Relaxed structures: Ba2GaAsP

Films of Ba2GaAsP with (100) faces were cut to different thicknesses. Each has the bulk's composition, and bare surfaces. Indices refer to the conventional cell of the ordered crystal (Pmmn). The in-plane lattice was held at the bulk's, and all atoms relaxed.

The (100) surface of Ba2GaAsP (Pmmn), 4.3 Å film, relaxed in r2SCAN:
10
Lattice="8.5955 0 0 0 7.9629 0 0 0 15.143" pbc="T T F"
Ga 4.298 5.084 6.107
Ba 2.195 1.976 6.469
Ba 6.4 1.976 6.469
As 4.298 7.401 6.532
P 0 4.236 7.165
P 4.298 3.727 7.978
As 0 0.562 8.611
Ba 2.102 5.987 8.674
Ba 6.493 5.987 8.674
Ga 0 2.879 9.035

The (100) surface of Ba2GaAsP (Pmmn), 4.3 Å film, relaxed in PBEsol:
10
Lattice="8.4598 0 0 0 7.8809 0 0 0 15.143" pbc="T T F"
Ga 4.23 5.021 6.124
Ba 2.156 1.966 6.47
Ba 6.303 1.966 6.47
As 4.23 7.337 6.579
P 0 4.218 7.141
P 4.23 3.663 8.002
As 0 0.544 8.564
Ba 2.073 5.915 8.673
Ba 6.386 5.915 8.673
Ga 0 2.86 9.019

The (100) surface of Ba2GaAsP (Pmmn), 6.4 Å film, relaxed in r2SCAN:
15
Lattice="8.5955 0 0 0 7.9629 0 0 0 17.286" pbc="T T F"
Ga 4.298 4.811 6.287
Ba 2.281 1.946 6.427
Ba 6.315 1.946 6.427
As 4.298 7.181 6.448
P 0 4.171 6.617
As 0 0.758 8.643
Ga 0 3.196 8.643
P 4.298 3.614 8.643
Ba 1.967 6.066 8.643
Ba 6.629 6.066 8.643
P 0 4.171 10.669
As 4.298 7.181 10.838
Ba 2.281 1.946 10.859
Ba 6.315 1.946 10.859
Ga 4.298 4.811 10.999

The (100) surface of Ba2GaAsP (Pmmn), 6.4 Å film, relaxed in PBEsol:
15
Lattice="8.4598 0 0 0 7.8809 0 0 0 17.286" pbc="T T F"
Ga 4.23 4.743 6.316
Ba 2.252 1.931 6.461
Ba 6.208 1.931 6.461
As 4.23 7.122 6.509
P 0 4.137 6.614
As 0 0.739 8.643
Ga 0 3.17 8.643
P 4.23 3.552 8.643
Ba 1.931 6.003 8.643
Ba 6.529 6.003 8.643
P 0 4.137 10.672
Ba 2.252 1.931 10.825
Ba 6.208 1.931 10.825
As 4.23 7.122 10.777
Ga 4.23 4.743 10.97

The (100) surface of Ba2GaAsP (Pmmn), 8.6 Å film, relaxed in r2SCAN:
20
Lattice="8.5955 0 0 0 7.9629 0 0 0 19.429" pbc="T T F"
Ga 4.298 5.354 5.449
As 4.298 7.57 6.152
Ba 2.31 2.294 6.393
Ba 6.286 2.294 6.393
P 0 4.463 6.755
Ba 2.109 6.24 8.417
Ba 6.487 6.24 8.417
As 0 0.953 8.468
P 4.298 3.538 8.64
Ga 0 3.37 8.748
Ga 4.298 4.592 10.681
P 0 4.425 10.789
Ba 2.189 1.722 11.012
Ba 6.407 1.722 11.012
As 4.298 7.01 10.961
P 4.298 3.5 12.674
Ba 1.988 5.669 13.036
Ba 6.607 5.669 13.036
As 0 0.393 13.277
Ga 0 2.609 13.98

The (100) surface of Ba2GaAsP (Pmmn), 8.6 Å film, relaxed in PBEsol:
20
Lattice="8.4598 0 0 0 7.8809 0 0 0 19.429" pbc="T T F"
Ga 4.23 5.187 5.699
As 4.23 7.469 6.291
Ba 2.277 2.24 6.427
Ba 6.183 2.24 6.427
P 0 4.422 6.776
As 0 0.92 8.461
Ba 2.055 6.177 8.474
Ba 6.404 6.177 8.474
P 4.23 3.549 8.591
Ga 0 3.327 8.762
Ga 4.23 4.554 10.667
P 0 4.332 10.838
Ba 2.175 1.704 10.955
Ba 6.285 1.704 10.955
As 4.23 6.961 10.968
P 4.23 3.459 12.653
Ba 1.953 5.641 13.002
Ba 6.507 5.641 13.002
As 0 0.412 13.138
Ga 0 2.694 13.73
